Relaxed structures from a DFT study of Cd on C's site in SiC (F-43m)

They can include metastable forms, forms that only their symmetry keeps from distorting, and reference structures, such as a clean host or a free molecule. Many lattices were held, and may come from another functional.

A supercell with the defect (31 C, 1 Cd and 32 Si atoms, charge +1, net moment 3 μB), relaxed in r2SCAN:
64
Lattice="0 8.7081 0 -8.7081 0 0 0 0 8.7081" pbc="T T T"
Cd -7.619 1.089 1.089
C -3.265 1.089 1.089
C -5.387 3.322 1.098
C -1.143 3.322 1.08
C -7.619 5.444 1.089
C -3.265 5.444 1.089
C -5.387 7.565 1.08
C -1.143 7.565 1.098
Si -4.34 2.181 2.181
Si -6.528 4.369 2.181
Si -2.208 4.386 2.184
Si -4.323 6.501 2.184
Si -0.003 6.518 2.181
Si -2.191 8.706 2.18
Si -0.236 2.414 2.414
Si -6.294 8.472 2.414
C -5.387 1.099 3.321
C -1.143 1.08 3.321
C -7.61 3.322 3.321
C -3.267 3.272 3.271
C -5.437 5.442 3.271
C -1.093 5.445 3.271
C -7.629 7.565 3.321
C -3.263 7.615 3.271
Si -6.528 2.181 4.368
Si -2.208 2.185 4.385
Si -4.352 4.357 4.356
Si -0.007 4.386 4.385
Si -6.524 6.501 4.385
Si -2.179 6.53 4.356
Si -4.323 8.702 4.385
Si -0.003 8.706 4.368
C -7.619 1.089 5.443
C -3.265 1.09 5.443
C -5.437 3.272 5.441
C -1.093 3.272 5.445
C -7.619 5.443 5.443
C -3.265 5.444 5.443
C -5.437 7.615 5.445
C -1.093 7.615 5.441
Si -4.323 2.185 6.501
Si -0.003 2.181 6.517
Si -6.524 4.386 6.501
Si -2.179 4.357 6.529
Si -4.352 6.53 6.529
Si -0.007 6.501 6.5
Si -6.528 8.706 6.517
Si -2.208 8.702 6.5
C -5.387 1.08 7.565
C -1.143 1.099 7.565
C -7.628 3.322 7.565
C -3.263 3.272 7.615
C -5.437 5.445 7.615
C -1.093 5.442 7.615
C -7.61 7.565 7.565
C -3.267 7.615 7.615
Si -6.294 2.414 8.472
Si -0.236 8.473 8.472
Si -2.191 2.181 8.705
Si -4.323 4.386 8.702
Si -0.003 4.369 8.705
Si -6.528 6.518 8.705
Si -2.208 6.501 8.702
Si -4.34 8.706 8.705

A supercell with the defect (107 C, 1 Cd and 108 Si atoms, charge +1, net moment 3 μB), relaxed in r2SCAN:
216
Lattice="0 13.0622 0 -13.0622 0 0 0 0 13.0622" pbc="T T T"
Cd -11.975 1.087 1.09
C -7.617 1.089 1.089
C -3.27 1.089 1.089
C -9.735 3.328 1.096
C -5.443 3.269 1.089
C -1.154 3.331 1.081
C -11.974 5.446 1.089
C -7.596 5.467 1.092
C -3.291 5.468 1.086
C -9.794 7.62 1.089
C -5.443 7.62 1.089
C -1.092 7.62 1.089
C -11.974 9.793 1.089
C -7.595 9.772 1.086
C -3.291 9.772 1.092
C -9.732 11.909 1.081
C -1.151 11.911 1.096
C -5.443 11.971 1.089
Si -8.685 2.181 2.182
Si -4.36 2.181 2.181
Si -10.882 4.378 2.182
Si -6.525 4.362 2.181
Si -2.226 4.403 2.186
Si -8.701 6.538 2.181
Si -4.366 6.543 2.181
Si -0.004 6.537 2.181
Si -10.882 8.703 2.181
Si -6.52 8.697 2.181
Si -2.185 8.702 2.18
Si -8.66 10.837 2.186
Si -4.361 10.878 2.18
Si -0.004 10.863 2.181
Si -6.526 13.059 2.181
Si -2.2 13.059 2.181
Si -0.243 2.423 2.42
Si -10.64 12.82 2.42
C -9.732 1.096 3.331
C -5.443 1.089 3.269
C -1.151 1.082 3.328
C -11.966 3.331 3.331
C -7.613 3.271 3.271
C -3.278 3.274 3.274
C -9.792 5.45 3.271
C -5.444 5.448 3.271
C -1.097 5.455 3.274
C -11.974 7.62 3.269
C -7.615 7.619 3.271
C -3.271 7.621 3.271
C -9.789 9.785 3.274
C -5.442 9.792 3.271
C -1.094 9.791 3.271
C -11.981 11.911 3.328
C -7.608 11.966 3.274
C -3.272 11.969 3.271
Si -10.881 2.182 4.378
Si -6.524 2.181 4.362
Si -2.225 2.185 4.402
Si -8.705 4.358 4.358
Si -4.363 4.363 4.363
Si -0.009 4.403 4.403
Si -10.882 6.539 4.362
Si -6.53 6.532 4.359
Si -2.186 6.54 4.363
Si -8.7 8.7 4.363
Si -4.355 8.708 4.359
Si -0.003 8.702 4.362
Si -10.878 10.838 4.402
Si -6.522 10.877 4.363
Si -2.181 10.882 4.358
Si -8.66 13.054 4.403
Si -4.361 13.06 4.362
Si -0.004 13.059 4.377
C -11.974 1.089 5.447
C -5.444 3.27 5.448
C -7.618 5.445 5.445
C -3.27 5.447 5.447
C -9.792 7.619 5.448
C -5.443 7.62 5.445
C -1.094 7.621 5.448
C -7.616 9.793 5.447
C -3.268 9.795 5.445
C -5.442 11.969 5.448
C -1.094 11.969 5.449
C -7.595 1.092 5.468
C -3.291 1.086 5.468
C -9.792 3.271 5.45
C -1.097 3.274 5.455
C -11.971 5.468 5.468
C -11.977 9.772 5.468
C -9.789 11.966 5.455
Si -8.701 2.181 6.539
Si -4.366 2.181 6.543
Si -0.004 2.181 6.537
Si -10.882 4.362 6.539
Si -6.53 4.359 6.533
Si -2.186 4.363 6.54
Si -8.704 6.532 6.533
Si -4.357 6.534 6.534
Si -0.004 6.543 6.543
Si -10.882 8.697 6.543
Si -6.529 8.706 6.534
Si -2.182 8.708 6.532
Si -8.7 10.877 6.54
Si -4.355 10.881 6.532
Si -0.003 10.878 6.538
Si -10.882 13.059 6.537
Si -6.52 13.059 6.543
Si -2.185 13.06 6.538
C -9.794 1.089 7.62
C -5.443 1.089 7.62
C -1.092 1.089 7.62
C -11.974 3.269 7.62
C -7.615 3.27 7.62
C -3.271 3.27 7.621
C -9.793 5.448 7.62
C -5.443 5.445 7.62
C -1.094 5.448 7.621
C -11.974 7.62 7.62
C -7.618 7.62 7.62
C -3.269 7.62 7.62
C -9.792 9.792 7.621
C -5.443 9.794 7.62
C -1.094 9.792 7.619
C -11.974 11.971 7.62
C -7.615 11.969 7.621
C -3.271 11.969 7.619
Si -10.882 2.181 8.703
Si -6.52 2.181 8.697
Si -2.185 2.181 8.701
Si -8.7 4.363 8.7
Si -4.356 4.359 8.707
Si -0.004 4.362 8.702
Si -10.882 6.543 8.697
Si -6.529 6.534 8.706
Si -2.182 6.532 8.707
Si -8.704 8.707 8.707
Si -4.357 8.706 8.706
Si -0.004 8.697 8.697
Si -10.882 10.878 8.701
Si -6.53 10.88 8.707
Si -2.186 10.877 8.699
Si -8.701 13.059 8.702
Si -4.366 13.059 8.697
Si -0.004 13.059 8.703
C -11.974 1.089 9.794
C -7.596 1.086 9.773
C -3.291 1.092 9.772
C -9.789 3.273 9.786
C -5.443 3.27 9.792
C -1.094 3.271 9.79
C -7.616 5.446 9.793
C -3.268 5.445 9.795
C -11.977 5.467 9.773
C -9.793 7.62 9.792
C -5.443 7.62 9.795
C -1.094 7.619 9.792
C -11.971 9.772 9.772
C -7.618 9.795 9.795
C -3.27 9.793 9.793
C -9.792 11.969 9.79
C -5.444 11.969 9.792
C -1.097 11.966 9.785
Si -8.661 2.186 10.838
Si -10.877 4.402 10.838
Si -0.009 10.837 10.837
Si -2.226 13.054 10.837
Si -4.362 2.181 10.878
Si -0.005 2.181 10.862
Si -6.523 4.363 10.877
Si -2.181 4.358 10.882
Si -8.7 6.54 10.877
Si -4.356 6.532 10.881
Si -0.004 6.538 10.878
Si -10.882 8.701 10.878
Si -6.53 8.707 10.881
Si -2.186 8.7 10.877
Si -8.705 10.882 10.882
Si -4.363 10.877 10.877
Si -10.882 13.058 10.862
Si -6.525 13.059 10.878
C -9.735 1.081 11.912
C -1.154 1.096 11.909
C -11.982 3.328 11.912
C -11.966 11.909 11.909
C -5.443 1.089 11.971
C -7.609 3.273 11.966
C -3.273 3.271 11.969
C -5.443 5.448 11.97
C -1.094 5.45 11.969
C -9.789 5.454 11.966
C -11.974 7.62 11.971
C -7.615 7.62 11.97
C -3.271 7.619 11.969
C -9.792 9.79 11.969
C -5.444 9.792 11.969
C -1.097 9.785 11.966
C -7.613 11.969 11.969
C -3.278 11.966 11.966
Si -10.643 2.42 12.82
Si -0.243 12.82 12.817
Si -6.526 2.181 13.059
Si -2.201 2.182 13.058
Si -8.661 4.402 13.054
Si -4.362 4.362 13.059
Si -0.005 4.378 13.059
Si -10.882 6.537 13.059
Si -6.52 6.543 13.059
Si -2.185 6.539 13.059
Si -8.701 8.701 13.059
Si -4.366 8.697 13.059
Si -0.004 8.703 13.059
Si -2.225 10.838 13.055
Si -10.881 10.862 13.058
Si -6.524 10.878 13.059
Si -8.685 13.058 13.059
Si -4.36 13.059 13.059

A supercell with the defect (31 C, 1 Cd and 32 Si atoms, charge +1, net moment 3 μB), relaxed in HSE06 with r2SCAN's correction to the forces for the k-mesh:
64
Lattice="0 8.6873 0 -8.6873 0 0 0 0 8.6873" pbc="T T T"
Cd -7.601 1.088 1.086
C -3.26 1.086 1.088
C -5.377 3.313 1.098
C -1.144 3.313 1.079
C -7.604 5.43 1.088
C -3.26 5.43 1.088
C -5.377 7.546 1.078
C -1.143 7.546 1.098
Si -4.331 2.176 2.175
Si -6.513 4.359 2.175
Si -2.204 4.377 2.179
Si -4.313 6.486 2.179
Si -0.004 6.504 2.175
Si -2.186 8.686 2.175
Si -0.242 2.415 2.413
Si -6.275 8.448 2.413
C -5.377 1.095 3.315
C -1.144 1.076 3.315
C -7.594 3.313 3.315
C -3.262 3.263 3.265
C -5.427 5.428 3.265
C -1.093 5.431 3.265
C -7.613 7.546 3.315
C -3.259 7.597 3.265
Si -4.342 4.348 4.346
Si -2.174 6.515 4.346
Si -6.513 2.177 4.357
Si -2.204 2.18 4.375
Si -0.007 4.377 4.375
Si -6.509 6.486 4.375
Si -4.313 8.683 4.375
Si -0.003 8.686 4.357
C -7.604 1.086 5.432
C -3.26 1.086 5.432
C -5.427 3.263 5.43
C -1.093 3.263 5.433
C -7.604 5.43 5.432
C -3.26 5.43 5.432
C -5.427 7.597 5.433
C -1.093 7.597 5.43
Si -4.313 2.18 6.484
Si -0.004 2.176 6.502
Si -2.174 4.348 6.514
Si -6.509 4.377 6.484
Si -4.342 6.515 6.514
Si -0.007 6.486 6.485
Si -6.513 8.686 6.502
Si -2.204 8.683 6.485
C -5.377 1.076 7.548
C -1.144 1.096 7.549
C -7.614 3.313 7.548
C -7.594 7.546 7.549
C -3.259 3.263 7.599
C -5.427 5.431 7.599
C -1.093 5.428 7.599
C -3.262 7.597 7.599
Si -6.271 2.418 8.443
Si -0.241 8.448 8.447
Si -2.186 2.177 8.685
Si -4.313 4.377 8.681
Si -0.004 4.359 8.685
Si -6.513 6.504 8.685
Si -2.204 6.486 8.681
Si -4.331 8.686 8.685

A supercell with the defect (31 C, 1 Cd and 32 Si atoms, charge +1, net moment 3 μB), relaxed in PBEsol with r2SCAN's correction to the forces for the k-mesh:
64
Lattice="0 8.7165 0 -8.7165 0 0 0 0 8.7165" pbc="T T T"
Cd -7.632 1.087 1.095
C -3.271 1.09 1.092
C -5.399 3.32 1.105
C -1.147 3.324 1.078
C -7.629 5.448 1.092
C -3.272 5.447 1.09
C -5.395 7.572 1.078
C -1.144 7.575 1.104
Si -4.345 2.184 2.183
Si -6.535 4.374 2.183
Si -2.21 4.391 2.188
Si -4.328 6.509 2.188
Si -0.004 6.527 2.182
Si -2.192 8.715 2.182
Si -0.247 2.431 2.426
Si -6.288 8.472 2.426
C -5.395 1.103 3.326
C -1.144 1.077 3.323
C -7.616 3.324 3.326
C -3.272 3.273 3.275
C -5.445 5.447 3.275
C -1.096 5.45 3.275
C -7.642 7.575 3.323
C -3.269 7.623 3.275
Si -6.535 2.184 4.372
Si -2.209 2.189 4.388
Si -4.357 4.362 4.361
Si -0.009 4.391 4.389
Si -6.53 6.51 4.388
Si -2.181 6.538 4.36
Si -4.328 8.71 4.389
Si -0.003 8.715 4.371
C -7.629 1.09 5.45
C -5.446 3.273 5.449
C -3.271 5.448 5.45
C -1.096 7.623 5.448
C -3.272 1.091 5.451
C -1.096 3.273 5.451
C -7.628 5.447 5.451
C -5.445 7.623 5.451
Si -4.33 2.189 6.509
Si -0.004 2.184 6.524
Si -6.53 4.389 6.509
Si -2.182 4.362 6.536
Si -4.357 6.537 6.536
Si -0.009 6.509 6.507
Si -6.535 8.715 6.524
Si -2.21 8.71 6.507
C -5.399 1.076 7.578
C -1.147 1.103 7.574
C -7.643 3.32 7.578
C -3.271 3.273 7.625
C -5.446 5.448 7.625
C -1.096 5.446 7.624
C -7.616 7.572 7.573
C -3.272 7.623 7.624
Si -6.292 2.427 8.471
Si -0.246 8.472 8.467
Si -2.193 2.184 8.713
Si -4.33 4.389 8.709
Si -0.004 4.374 8.714
Si -6.535 6.526 8.713
Si -2.209 6.51 8.709
Si -4.345 8.715 8.714
